Relaxed structures: TaCd3

Biaxial strain was applied to TaCd3 in the (001) plane. Positive strain is tensile. The atoms and the rest of the lattice relaxed, so that the only stress is the imposed one.

TaCd3 (Pm-3m), relaxed in r2SCAN (VASP):
{"group": "Pm-3m", "cell": {"a": 4.264}, "sites": [["Cd", "3c", 0, 0.5, 0.5], ["Ta", "1a", 0, 0, 0]]}

TaCd3 (Pm-3m), -1% biaxial strain in the (001) plane, relaxed in r2SCAN (VASP):
{"group": "P4/mmm", "cell": {"a": 4.221, "c": 4.307}, "sites": [["Cd", "1c", 0.5, 0.5, 0], ["Cd", "2e", 0, 0.5, 0.5], ["Ta", "1a", 0, 0, 0]]}

TaCd3 (Pm-3m), -1% biaxial strain in the (001) plane, relaxed in PBEsol (GPAW):
{"group": "P4/mmm", "cell": {"a": 4.173, "c": 4.259}, "sites": [["Cd", "1c", 0.5, 0.5, 0], ["Cd", "2e", 0, 0.5, 0.5], ["Ta", "1a", 0, 0, 0]]}

TaCd3 (Pm-3m), -1% biaxial strain in the (001) plane, relaxed in PBE (VASP):
{"group": "P4/mmm", "cell": {"a": 4.256, "c": 4.345}, "sites": [["Cd", "1c", 0.5, 0.5, 0], ["Cd", "2e", 0, 0.5, 0.5], ["Ta", "1a", 0, 0, 0]]}

TaCd3 (Pm-3m), -0.5% biaxial strain in the (001) plane, relaxed in r2SCAN (VASP):
{"group": "P4/mmm", "cell": {"a": 4.242, "c": 4.286}, "sites": [["Cd", "1c", 0.5, 0.5, 0], ["Cd", "2e", 0, 0.5, 0.5], ["Ta", "1a", 0, 0, 0]]}

TaCd3 (Pm-3m), -0.5% biaxial strain in the (001) plane, relaxed in PBEsol (GPAW):
{"group": "P4/mmm", "cell": {"a": 4.195, "c": 4.237}, "sites": [["Cd", "1c", 0.5, 0.5, 0], ["Cd", "2e", 0, 0.5, 0.5], ["Ta", "1a", 0, 0, 0]]}

TaCd3 (Pm-3m), -0.5% biaxial strain in the (001) plane, relaxed in PBE (VASP):
{"group": "P4/mmm", "cell": {"a": 4.278, "c": 4.323}, "sites": [["Cd", "1c", 0.5, 0.5, 0], ["Cd", "2e", 0, 0.5, 0.5], ["Ta", "1a", 0, 0, 0]]}

TaCd3 (Pm-3m), +0.5% biaxial strain in the (001) plane, relaxed in r2SCAN (VASP):
{"group": "P4/mmm", "cell": {"a": 4.285, "c": 4.24}, "sites": [["Cd", "1c", 0.5, 0.5, 0], ["Cd", "2e", 0, 0.5, 0.5], ["Ta", "1a", 0, 0, 0]]}

TaCd3 (Pm-3m), +0.5% biaxial strain in the (001) plane, relaxed in PBEsol (GPAW):
{"group": "P4/mmm", "cell": {"a": 4.237, "c": 4.193}, "sites": [["Cd", "1c", 0.5, 0.5, 0], ["Cd", "2e", 0, 0.5, 0.5], ["Ta", "1a", 0, 0, 0]]}

TaCd3 (Pm-3m), +0.5% biaxial strain in the (001) plane, relaxed in PBE (VASP):
{"group": "P4/mmm", "cell": {"a": 4.321, "c": 4.274}, "sites": [["Cd", "1c", 0.5, 0.5, 0], ["Cd", "2e", 0, 0.5, 0.5], ["Ta", "1a", 0, 0, 0]]}

TaCd3 (Pm-3m), +1% biaxial strain in the (001) plane, relaxed in r2SCAN (VASP):
{"group": "P4/mmm", "cell": {"a": 4.306, "c": 4.215}, "sites": [["Cd", "1c", 0.5, 0.5, 0], ["Cd", "2e", 0, 0.5, 0.5], ["Ta", "1a", 0, 0, 0]]}

TaCd3 (Pm-3m), +1% biaxial strain in the (001) plane, relaxed in PBEsol (GPAW):
{"group": "P4/mmm", "cell": {"a": 4.258, "c": 4.169}, "sites": [["Cd", "1c", 0.5, 0.5, 0], ["Cd", "2e", 0, 0.5, 0.5], ["Ta", "1a", 0, 0, 0]]}

TaCd3 (Pm-3m), +1% biaxial strain in the (001) plane, relaxed in PBE (VASP):
{"group": "P4/mmm", "cell": {"a": 4.342, "c": 4.249}, "sites": [["Cd", "1c", 0.5, 0.5, 0], ["Cd", "2e", 0, 0.5, 0.5], ["Ta", "1a", 0, 0, 0]]}

TaCd3 (Pm-3m), +1% biaxial strain in the (001) plane, other dimensions held, relaxed in r2SCAN (VASP):
{"group": "P4/mmm", "cell": {"a": 4.306, "c": 4.264}, "sites": [["Cd", "1c", 0.5, 0.5, 0], ["Cd", "2e", 0, 0.5, 0.5], ["Ta", "1a", 0, 0, 0]]}

TaCd3 (Pm-3m), +1% biaxial strain in the (001) plane, other dimensions held, relaxed in PBEsol (GPAW):
{"group": "P4/mmm", "cell": {"a": 4.258, "c": 4.216}, "sites": [["Cd", "1c", 0.5, 0.5, 0], ["Cd", "2e", 0, 0.5, 0.5], ["Ta", "1a", 0, 0, 0]]}

TaCd3 (Pm-3m), +1% biaxial strain in the (001) plane, other dimensions held, relaxed in PBE (VASP):
{"group": "P4/mmm", "cell": {"a": 4.342, "c": 4.299}, "sites": [["Cd", "1c", 0.5, 0.5, 0], ["Cd", "2e", 0, 0.5, 0.5], ["Ta", "1a", 0, 0, 0]]}
